Relaxed structures: GaBP2

Biaxial strain was applied to GaBP2 in the (0001) plane. Positive strain is tensile. Indices refer to the conventional cell of the ordered crystal (R3m). On the cubic axes of the simpler crystal in which B and Ga aren't told apart, (0001) is of the type {111}. The atoms and the rest of the lattice relaxed, so that the only stress is the imposed one.

GaBP2 (R3m), -2% biaxial strain in the (0001) plane, relaxed in PBE (VASP):
{"group": "R3m", "cell": {"a": 3.474, "c": 17.853}, "sites": [["B", "3a", 0, 0, 0.5018], ["Ga", "3a", 0, 0, 0.0022], ["P", "3a", 0, 0, 0.1341], ["P", "3a", 0, 0, 0.6119]]}

GaBP2 (R3m), -1% biaxial strain in the (0001) plane, relaxed in PBE (VASP):
{"group": "R3m", "cell": {"a": 3.51, "c": 17.793}, "sites": [["B", "3a", 0, 0, 0.5019], ["Ga", "3a", 0, 0, 0.0017], ["P", "3a", 0, 0, 0.1342], ["P", "3a", 0, 0, 0.6123]]}

GaBP2 (R3m), +1% biaxial strain in the (0001) plane, relaxed in PBE (VASP):
{"group": "R3m", "cell": {"a": 3.581, "c": 17.676}, "sites": [["B", "3a", 0, 0, 0.498], ["Ga", "3a", 0, 0, 0.9994], ["P", "3a", 0, 0, 0.3868], ["P", "3a", 0, 0, 0.8658]]}

GaBP2 (R3m), +2% biaxial strain in the (0001) plane, relaxed in PBE (VASP):
{"group": "R3m", "cell": {"a": 3.616, "c": 17.62}, "sites": [["B", "3a", 0, 0, 0.5021], ["Ga", "3a", 0, 0, 0.0001], ["P", "3a", 0, 0, 0.1342], ["P", "3a", 0, 0, 0.6136]]}

GaBP2 (R3m), +2% biaxial strain in the (0001) plane, other dimensions held, relaxed in PBE (VASP):
{"group": "R3m", "cell": {"a": 3.616, "c": 17.734}, "sites": [["B", "3a", 0, 0, 0.5022], ["Ga", "3a", 0, 0, 0.0002], ["P", "3a", 0, 0, 0.1342], ["P", "3a", 0, 0, 0.6134]]}
